Relaxed structures: InSn3

The outermost plane of In on both faces of a (0001) film of InSn3 was replaced by Al, Ga or Pb. The film has 16 atoms in its cell. They relaxed, at the in-plane lattice that an earlier step gave it.

A (0001) film of InSn3, about 11 Å thick, relaxed in PBEsol:
16
Lattice="6.6605 0 0 -3.3302 5.7682 0 0 0 21.2101" pbc="T T F"
In 3.33 1.923 6.396
Sn 0 1.88 6.489
Sn -1.702 4.828 6.489
Sn 1.702 4.828 6.489
Sn 1.645 0.95 9.12
Sn 5.016 0.95 9.12
Sn 3.33 3.869 9.12
In 0 3.845 9.217
In 3.33 1.923 11.993
Sn 0 1.899 12.09
Sn -1.686 4.819 12.09
Sn 1.686 4.819 12.09
Sn 1.628 0.94 14.721
Sn 5.032 0.94 14.721
Sn 3.33 3.888 14.721
In 0 3.845 14.814

A (0001) film of InSn3, about 11 Å thick, with Al for the outermost In, relaxed in PBEsol:
16
Lattice="6.6605 0 0 -3.3302 5.7682 0 0 0 21.4145" pbc="T T F"
Sn 0 1.89 6.593
Sn -1.694 4.823 6.593
Sn 1.694 4.823 6.593
Al 3.33 1.923 6.847
Sn 1.635 0.944 9.204
Sn 5.025 0.944 9.204
Sn 3.33 3.88 9.204
In 0 3.845 9.352
In 3.33 1.923 12.062
Sn 0 1.888 12.21
Sn -1.695 4.824 12.21
Sn 1.695 4.824 12.21
Al 0 3.845 14.568
Sn 1.636 0.945 14.821
Sn 5.024 0.945 14.821
Sn 3.33 3.879 14.821

A (0001) film of InSn3, about 11 Å thick, with Ga for the outermost In, relaxed in PBEsol:
16
Lattice="6.6605 0 0 -3.3302 5.7682 0 0 0 21.4145" pbc="T T F"
Sn 0 1.891 6.611
Sn -1.693 4.823 6.611
Sn 1.693 4.823 6.611
Ga 3.33 1.923 6.74
Sn 1.64 0.947 9.191
Sn 5.02 0.947 9.191
Sn 3.33 3.874 9.191
In 0 3.845 9.356
In 3.33 1.923 12.059
Sn 0 1.894 12.224
Sn -1.69 4.821 12.224
Sn 1.69 4.821 12.224
Ga 0 3.845 14.674
Sn 1.638 0.945 14.804
Sn 5.023 0.945 14.804
Sn 3.33 3.877 14.804

A (0001) film of InSn3, about 11 Å thick, with Pb for the outermost In, relaxed in PBEsol:
16
Lattice="6.6605 0 0 -3.3302 5.7682 0 0 0 21.4145" pbc="T T F"
Pb 3.33 1.923 6.428
Sn 0 1.899 6.609
Sn -1.686 4.819 6.609
Sn 1.686 4.819 6.609
Sn 1.646 0.95 9.204
Sn 5.015 0.95 9.204
Sn 3.33 3.868 9.204
In 0 3.845 9.401
In 3.33 1.923 12.014
Sn 0 1.9 12.211
Sn -1.685 4.818 12.211
Sn 1.685 4.818 12.211
Sn 1.644 0.949 14.805
Sn 5.016 0.949 14.805
Sn 3.33 3.869 14.805
Pb 0 3.845 14.986
